Crystal record: Zn2In3 (P4/mbm)

The starting structure is a calculated one from the Alexandria database (agm002324142).

Our DFT code relaxed the cell in r2SCAN, with our DFT code's soft PAW datasets, plane waves to 500 eV, Gaussian smearing of 0.1 eV. A copy was also relaxed with PBEsol (our DFT code) and the machine-learned potential PET-OMat-S.

Computing times, on virtual CPUs of a shared AMD EPYC server
Method | k-points | One run
r2SCAN (our DFT code) | 4×4×8 | 44 s on 1 CPU
r2SCAN (VASP) | 4×4×8 | not given
PBEsol (our DFT code) | 4×4×8 | 31 s on 1 CPU
r2SCAN+SOC (our DFT code) | 4×4×8 | 49 s on 2 CPUs
HSE06 (our DFT code) | 4×4×8 | 50 s on 6 CPUs
HISS (our DFT code) | 4×4×8 | 45 s on 6 CPUs
PET-OMat-S | n/a | under 1 s on 1 CPU
One run is the wall time to compute the 10-atom cell from scratch, at fixed geometry with those k-points, plus any analysis of its bands, orbitals and charges, which differs between methods.

The density of states is a broadened average over interpolated bands, and can be 20% or more from the value at the Fermi level itself.

The crystal is tetragonal (P4/mbm). Its primitive cell in POSCAR format:
Zn2In3
1.0
7.1557 0 0
0 7.1557 0
0 0 4.2611
Zn In
4 6
Direct
0.1244 0.6244 0
0.8756 0.3756 0
0.3756 0.1244 0
0.6244 0.8756 0
0 0 0
0.5 0.5 0
0.3251 0.8251 0.5
0.6749 0.1749 0.5
0.1749 0.3251 0.5
0.8251 0.6749 0.5

Property | r2SCAN | PBEsol | PET-OMat-S
Formation energy (eV/atom) | 0.079 | 0.076 | 0.066
Volume per atom (Å³) | 21.82 | 21.33 | 22.98
Bulk modulus (GPa) | n/a | 53 | 35
Density of states at E_F (states/eV per atom) | 0.39 | 0.41 | n/a
Highest phonon at Γ (cm⁻¹) | n/a | 179 | 153

It has no band gap in r2SCAN. It has none in HSE06 or HISS either.

At 0 K, PET-OMat-S finds a vibration that is very soft or unstable. In r2SCAN it is unstable against its elements.